Relaxed structures: Ag2ZnSiO4

In Ag2ZnSiO4, one Si atom in 4 was replaced by Cr, Ni or As. All runs used one cell of 32 atoms, in which the atoms and the lattice relaxed.

Cr substituting for Si in Ag2ZnSiO4 (Pc), 1 in 4, spin-polarized, relaxed in r2SCAN:
32
Lattice="5.4905 5.4754 -0.0129 -5.4951 5.4808 -0.0616 -5.4067 -0.0449 6.965" pbc="T T T"
Zn -2.766 4.389 -0.017
Zn 2.723 4.484 0.007
O 0.816 4.317 0.374
O 0.815 9.787 0.352
O -1.602 3.866 1.434
O -1.618 9.397 1.395
Si -0.015 9.228 1.647
Si 0.007 3.749 1.68
Ag -2.772 1.668 1.781
Ag -2.726 7.139 1.762
O 0.429 2.184 1.913
O 0.362 7.648 1.87
O -5.076 4.604 2.998
O 0.406 4.626 3.01
Ag -2.777 4.308 3.405
Zn -5.424 6.497 3.363
Zn -0.029 6.496 3.389
Ag -2.775 9.82 3.381
O -7.343 6.53 3.724
O -1.919 6.558 3.863
O -4.452 1.584 4.923
O -4.332 7.046 4.871
Cr -2.707 1.684 5.203
Ag -5.44 3.851 5.198
Si -2.726 7.151 5.157
Ag -5.371 9.342 5.154
O -2.198 3.366 5.424
O -2.295 8.716 5.379
O -2.36 6.315 6.52
O -7.792 6.23 6.6
Ag -5.501 6.484 6.779
Ag -5.518 1 6.88

Cr substituting for Si in Ag2ZnSiO4 (Pc), 1 in 4, spin-polarized, relaxed in PBEsol:
32
Lattice="5.5607 5.4116 0.0196 -5.5413 5.3924 -0.0321 -5.4617 -0.0173 6.879" pbc="T T T"
Zn -2.793 4.339 0.018
Zn 2.763 4.455 0.05
O -4.697 4.297 0.406
O 0.852 4.304 0.388
O -1.583 3.814 1.429
O -1.591 9.216 1.411
Si 0.034 3.682 1.678
Si 0.022 9.075 1.691
Ag -2.812 1.683 1.834
O 0.454 2.097 1.837
Ag -2.765 7.053 1.815
O 0.428 7.487 1.867
O -5.151 4.466 3.065
O 0.426 4.5 3.06
Ag -2.842 4.35 3.277
Ag -2.818 9.76 3.278
Zn -5.414 6.377 3.352
Zn -0.002 6.375 3.403
O -7.345 6.459 3.753
O -1.886 6.485 3.865
O -4.409 1.551 4.861
O -4.338 6.957 4.851
Cr -2.702 1.712 5.127
Si -2.727 7.111 5.136
Ag -5.572 3.753 5.248
Ag -5.495 9.147 5.236
O -2.276 3.39 5.313
O -2.332 8.7 5.308
O -2.35 6.314 6.532
O -7.855 6.222 6.555
Ag -5.618 1.009 6.716
Ag -5.58 6.446 6.7

Cr substituting for Si in Ag2ZnSiO4 (Pc), 1 in 4, spin-polarized, relaxed in r2SCAN+rVV10:
32
Lattice="5.4777 5.4212 -0.0055 -5.4807 5.4249 -0.0693 -5.3837 -0.0456 6.9445" pbc="T T T"
Zn -2.755 4.348 -0.017
Zn 2.717 4.444 0.017
O 0.815 4.281 0.373
O 0.819 9.694 0.353
O -1.597 3.817 1.427
O -1.612 9.292 1.386
Si -0.01 9.124 1.64
Si 0.01 3.701 1.672
Ag -2.764 1.627 1.798
Ag -2.713 7.048 1.779
O 0.37 7.544 1.85
O 0.435 2.136 1.889
O -5.063 4.538 2.992
O 0.406 4.559 3.011
Zn -5.397 6.428 3.35
Ag -2.776 4.257 3.38
Zn -0.017 6.426 3.386
Ag -2.777 9.724 3.352
O -7.307 6.457 3.718
O -1.899 6.481 3.863
O -4.431 1.579 4.902
O -4.311 6.985 4.852
Si -2.708 7.09 5.146
Ag -5.349 9.262 5.149
Cr -2.69 1.678 5.192
Ag -5.418 3.829 5.192
O -2.176 3.357 5.4
O -2.273 8.654 5.352
O -2.352 6.273 6.52
O -7.774 6.188 6.593
Ag -5.493 6.428 6.738
Ag -5.507 0.988 6.839

Cr substituting for Si in Ag2ZnSiO4 (Pc), 1 in 4, spin-polarized, relaxed in HSE06:
32
Lattice="5.49 5.5646 -0.0065 -5.495 5.5705 -0.0226 -5.4272 -0.0165 6.9871" pbc="T T T"
Zn -2.772 4.457 -0.005
Zn 2.717 4.547 -0.004
O 0.798 4.391 0.39
O 0.796 9.953 0.383
O -1.626 9.565 1.448
O -1.612 3.934 1.467
Ag -2.767 1.736 1.738
Si -0.001 3.837 1.707
Ag -2.727 7.319 1.733
Si -0.02 9.408 1.693
O 0.364 7.833 1.937
O 0.43 2.276 1.96
O -5.079 4.719 3.021
O 0.395 4.738 3.021
Ag -2.762 4.434 3.45
Zn -5.452 6.614 3.411
Zn -0.05 6.616 3.42
Ag -2.763 10.022 3.457
O -1.885 1.1 3.786
O -1.953 6.714 3.877
O -4.355 7.154 4.934
O -4.469 1.594 4.96
Cr -2.726 1.713 5.218
Ag -5.463 3.846 5.216
Si -2.746 7.275 5.192
Ag -5.405 9.433 5.195
O -2.335 8.842 5.44
O -2.245 3.399 5.458
O -2.349 6.411 6.53
O -7.779 6.325 6.625
Ag -5.476 6.628 6.902
Ag -5.499 1.064 6.97

Ni substituting for Si in Ag2ZnSiO4 (Pc), 1 in 4, spin-polarized, relaxed in r2SCAN:
32
Lattice="5.4535 5.4967 -0.0339 -5.4421 5.4863 -0.089 -5.359 -0.0821 6.9667" pbc="T T T"
Zn -2.735 4.4 -0.034
Zn 2.717 4.472 -0.017
O 0.805 4.326 0.345
O 0.801 9.792 0.292
O -1.596 3.853 1.434
O -1.61 9.42 1.386
Si -0.002 9.245 1.608
Ag -2.707 1.619 1.737
Si 0.018 3.761 1.665
Ag -2.667 7.114 1.701
O 0.382 7.67 1.844
O 0.456 2.201 1.914
O -4.994 4.62 2.958
O 0.429 4.658 2.976
Zn -5.395 6.512 3.328
Ag -2.72 4.224 3.441
Zn -0.013 6.528 3.377
Ag -2.697 9.849 3.422
O -1.871 1.013 3.71
O -1.925 6.546 3.812
O -4.322 7.058 4.85
O -4.499 1.637 4.969
Ag -5.334 3.844 5.139
Si -2.711 7.134 5.12
Ag -5.31 9.364 5.076
Ni -2.696 1.657 5.2
O -2.107 3.372 5.403
O -2.254 8.689 5.357
O -2.355 6.283 6.477
O -7.705 6.188 6.605
Ag -5.474 6.443 6.756
Ag -5.457 0.941 6.893

Ni substituting for Si in Ag2ZnSiO4 (Pc), 1 in 4, spin-polarized, relaxed in PBEsol:
32
Lattice="5.4344 5.4733 -0.0597 -5.4442 5.484 -0.1517 -5.3263 -0.1289 6.8657" pbc="T T T"
Zn -2.725 4.423 -0.063
Zn 2.711 4.463 -0.056
O 0.782 9.762 0.172
O 0.797 4.312 0.286
O -1.631 9.392 1.289
O -1.614 3.844 1.407
Si -0.015 9.191 1.49
Si 0.009 3.729 1.609
Ag -2.719 1.638 1.745
Ag -2.704 7.166 1.673
O 0.366 7.603 1.71
O 0.438 2.153 1.841
O -4.958 4.588 2.868
O 0.461 4.624 2.92
Zn -5.401 6.478 3.212
Zn -0.006 6.498 3.279
Ag -2.692 9.752 3.316
Ag -2.745 4.149 3.418
O -1.874 0.924 3.633
O -1.926 6.452 3.686
O -4.322 7.04 4.729
O -4.485 1.642 4.903
Ag -5.247 9.372 4.896
Ag -5.276 3.828 5.012
Si -2.699 7.081 4.994
Ni -2.674 1.612 5.127
O -2.195 8.633 5.216
O -2.007 3.313 5.293
O -2.356 6.236 6.37
O -7.7 6.171 6.508
Ag -5.507 6.33 6.527
Ag -5.471 0.863 6.739

Ni substituting for Si in Ag2ZnSiO4 (Pc), 1 in 4, spin-polarized, relaxed in r2SCAN+rVV10:
32
Lattice="5.4164 5.4596 -0.0458 -5.4063 5.4504 -0.114 -5.3146 -0.1046 6.9518" pbc="T T T"
Zn -2.716 4.368 -0.046
Zn 2.698 4.431 -0.023
O 0.786 9.717 0.245
O 0.79 4.29 0.316
O -1.597 3.824 1.43
O -1.612 9.353 1.364
Si 0.017 3.73 1.645
Si -0.003 9.177 1.569
Ag -2.683 1.581 1.723
Ag -2.645 7.045 1.686
O 0.383 7.604 1.808
O 0.456 2.173 1.896
O -4.941 4.59 2.922
O 0.446 4.628 2.947
Zn -5.361 6.472 3.296
Ag -2.697 4.147 3.443
Zn -0.007 6.487 3.352
Ag -2.672 9.746 3.406
O -1.867 0.984 3.692
O -1.916 6.464 3.778
O -4.3 7.02 4.818
O -4.479 1.635 4.96
Ag -5.245 9.332 5.01
Ag -5.279 3.846 5.095
Si -2.689 7.065 5.087
Ni -2.678 1.627 5.188
O -2.202 8.609 5.325
O -2.051 3.326 5.391
O -2.347 6.213 6.444
O -7.657 6.128 6.57
Ag -5.435 6.382 6.712
Ag -5.423 0.911 6.873

Ni substituting for Si in Ag2ZnSiO4 (Pc), 1 in 4, spin-polarized, relaxed in HSE06:
32
Lattice="5.4854 5.5618 -0.0132 -5.4726 5.5499 -0.0386 -5.4089 -0.0383 6.9963" pbc="T T T"
Zn -2.75 4.456 -0.015
O 0.819 4.359 0.381
O 0.816 9.936 0.401
O -1.594 3.88 1.456
O -1.615 9.569 1.46
Ag -2.716 1.747 1.722
Si 0.023 3.812 1.7
Ag -2.691 7.26 1.682
Si -0.006 9.384 1.7
O 0.385 7.811 1.936
O 0.44 2.249 1.967
O 0.429 4.723 3.002
O -5.073 4.684 3.051
Zn -5.412 6.582 3.399
Zn -0.051 6.59 3.413
Ag -2.731 4.382 3.452
Ag -2.69 10.059 3.471
O -1.93 1.049 3.711
O -1.962 6.699 3.856
O -4.356 7.14 4.925
O -4.525 1.587 4.988
Ni -2.746 1.705 5.243
Ag -5.393 3.796 5.229
Si -2.745 7.262 5.174
Ag -5.396 9.396 5.198
O -2.186 3.433 5.423
O -2.343 8.841 5.395
O -2.354 6.419 6.528
O -7.715 6.265 6.648
Ag -5.468 6.583 6.9
Ag -5.464 0.994 6.966
Zn -2.671 4.5 6.959

As substituting for Si in Ag2ZnSiO4 (Pc), 1 in 4, relaxed in r2SCAN:
32
Lattice="5.4941 5.5017 0.0036 -5.499 5.5073 -0.0408 -5.4137 -0.0205 7.0163" pbc="T T T"
Ag -0.135 1.052 0.014
Zn -2.787 4.375 -0.008
Zn 2.713 4.468 0.023
O 0.812 4.32 0.384
O -4.686 4.363 0.397
O -1.625 9.4 1.412
O -1.607 3.949 1.459
Ag -2.751 1.744 1.692
Si 0.001 3.803 1.711
Si -0.019 9.3 1.699
Ag -2.766 7.209 1.789
O 0.393 2.233 1.974
O 0.408 7.738 1.961
O -5.142 4.673 3.036
O 0.418 4.687 3.031
Ag -2.817 4.457 3.391
Zn -0.025 6.542 3.421
Zn -5.417 6.56 3.436
Ag -2.783 9.786 3.419
O -1.895 1.078 3.856
O -1.899 6.624 3.914
O -4.331 7.088 4.945
O -4.395 1.566 4.99
As -2.714 1.67 5.228
Ag -5.478 3.904 5.25
Si -2.718 7.181 5.216
Ag -5.349 9.381 5.213
O -2.259 3.298 5.454
O -2.294 8.745 5.476
O -2.343 6.294 6.544
O -7.787 6.282 6.579
Ag -5.396 6.561 6.962

As substituting for Si in Ag2ZnSiO4 (Pc), 1 in 4, relaxed in PBEsol:
32
Lattice="5.5195 5.4422 -0.0013 -5.5378 5.461 -0.0773 -5.4247 -0.0405 6.919" pbc="T T T"
Zn -2.796 4.369 -0.024
Zn 2.747 4.449 0.02
O -4.7 4.331 0.361
O 0.845 4.284 0.363
O -1.596 3.912 1.418
O -1.637 9.292 1.358
Si -0.025 9.17 1.642
Ag -2.804 1.797 1.721
Si 0.016 3.73 1.672
Ag -2.823 7.153 1.802
O 0.391 2.139 1.89
O 0.391 7.588 1.858
O -5.165 4.572 3.014
O 0.435 4.581 3.025
Ag -2.872 4.404 3.278
Ag -2.832 9.679 3.309
Zn -0.014 6.443 3.366
Zn -5.441 6.47 3.36
O -7.424 6.483 3.702
O -1.895 6.505 3.838
O -4.34 7.034 4.846
O -4.406 1.577 4.915
As -2.706 1.666 5.148
Si -2.718 7.12 5.124
Ag -5.378 9.282 5.142
Ag -5.499 3.853 5.204
O -2.227 3.309 5.326
O -2.273 8.693 5.339
O -7.827 6.265 6.508
O -2.356 6.273 6.495
Ag -5.46 6.433 6.763
Ag -5.595 0.951 6.852

As substituting for Si in Ag2ZnSiO4 (Pc), 1 in 4, relaxed in r2SCAN+rVV10:
32
Lattice="5.472 5.4542 0.0013 -5.4807 5.4636 -0.0588 -5.3837 -0.0315 6.9911" pbc="T T T"
Zn -2.774 4.342 -0.014
Zn 2.706 4.432 0.023
O -4.668 4.328 0.379
O 0.811 4.28 0.372
O -1.625 9.307 1.389
O -1.602 3.917 1.452
Ag -2.739 1.718 1.699
Si 0.003 3.762 1.698
Si -0.021 9.211 1.674
Ag -2.76 7.124 1.78
O 0.41 7.651 1.929
O 0.393 2.191 1.951
O -5.124 4.623 3.017
O 0.428 4.636 3.02
Ag -2.818 4.397 3.372
Zn -5.392 6.505 3.411
Zn -0.021 6.484 3.404
Ag -2.774 9.693 3.388
O -7.362 6.516 3.78
O -1.891 6.548 3.889
O -4.315 7.042 4.916
O -4.376 1.563 4.969
As -2.696 1.654 5.208
Ag -5.442 3.885 5.224
Si -2.703 7.121 5.187
Ag -5.32 9.328 5.179
O -2.227 3.277 5.425
O -2.263 8.679 5.436
O -7.758 6.232 6.547
O -2.336 6.244 6.521
Ag -5.382 6.489 6.91
Ag -5.527 1.008 6.982

As substituting for Si in Ag2ZnSiO4 (Pc), 1 in 4, relaxed in HSE06:
32
Lattice="5.4992 5.5759 0.0006 -5.5056 5.583 -0.0104 -5.4409 -0.0025 7.0539" pbc="T T T"
Zn -2.801 4.433 -0.004
Zn 2.709 4.53 0.018
Ag 0.05 6.677 0.003
Ag -0.106 1.06 0.056
O 0.796 4.384 0.389
O 0.792 9.991 0.42
O -1.618 3.999 1.475
O -1.635 9.548 1.46
Ag -2.763 1.811 1.683
Si -0.008 3.872 1.723
Si -0.026 9.447 1.733
Ag -2.771 7.363 1.79
O 0.394 2.306 2.004
O 0.395 7.885 2.008
O 0.408 4.779 3.03
O -5.142 4.764 3.059
Ag -2.796 4.551 3.432
Zn -0.044 6.637 3.441
Zn -5.436 6.657 3.469
Ag -2.787 9.955 3.482
O -1.918 1.125 3.884
O -1.927 6.743 3.945
O -4.408 1.573 5.026
O -4.353 7.169 5.001
Ag -5.384 9.452 5.244
As -2.735 1.694 5.258
Ag -5.515 3.909 5.271
Si -2.74 7.279 5.26
O -2.305 3.318 5.504
O -2.334 8.846 5.531
O -7.801 6.364 6.615
O -2.347 6.38 6.577
